Tetragonal WMoSe6 from first principles

This crystal was modelled from WMoO6 (P4/mmm; itself made from WO3 by substitution) by replacing O by Se.

Method
The geometry is from PBEsol (VASP, 520 eV cutoff) under symmetry constraints. Values from the machine-learned potential PET-MAD-S 1.6 follow a separate relaxation.

Computing times, on virtual CPUs of a shared server
Method | k-points | One run
PBEsol (VASP) | 9×9×4 | 3.5 min on 2 CPUs
r2SCAN (VASP) | 9×9×4 | 8 min on 2 CPUs
PET-MAD-S 1.6 | n/a | under 1 s on 1 CPU
One run is the wall time to compute the 8-atom cell from scratch, at fixed geometry with those k-points, plus any analysis of its bands, orbitals and charges, which differs between methods.

A machine-learned potential finds that this structure, once disturbed, distorts and gains at least 354 meV per atom. The density of states is a broadened average over interpolated bands, and can be 20% or more from the value at the Fermi level itself.

Structure
The crystal is tetragonal (P4/mmm). Its primitive cell in POSCAR format:
WMoSe6
1.0
4.8882 0 0
0 4.8882 0
0 0 9.7845
Se Mo W
6 1 1
Direct
0 0.5 0
0.5 0 0
0 0 0.2492
0 0.5 0.5
0.5 0 0.5
0 0 0.7508
0 0 0.5
0 0 0

Properties
Formation energy (eV/atom): PBEsol gives 0.214
Volume per atom (Å³): PBEsol gives 29.22, PET-MAD-S 1.6 gives 29.29
Bulk modulus (GPa): PET-MAD-S 1.6 gives 76
Density of states at E_F (states/eV per atom): PBEsol gives 0.69

It has no band gap in PBEsol, and the states at the Fermi level are mainly Se p. With 11×11×6 k-points in place of 9×9×4, PBEsol gives a density of states at E_F of 0.77 states/eV per atom.

Stability
At 0 K, PET-MAD-S 1.6 finds it unstable, with imaginary vibration at the zone centre (down to 66i cm⁻¹). In PBEsol it is unstable against its elements.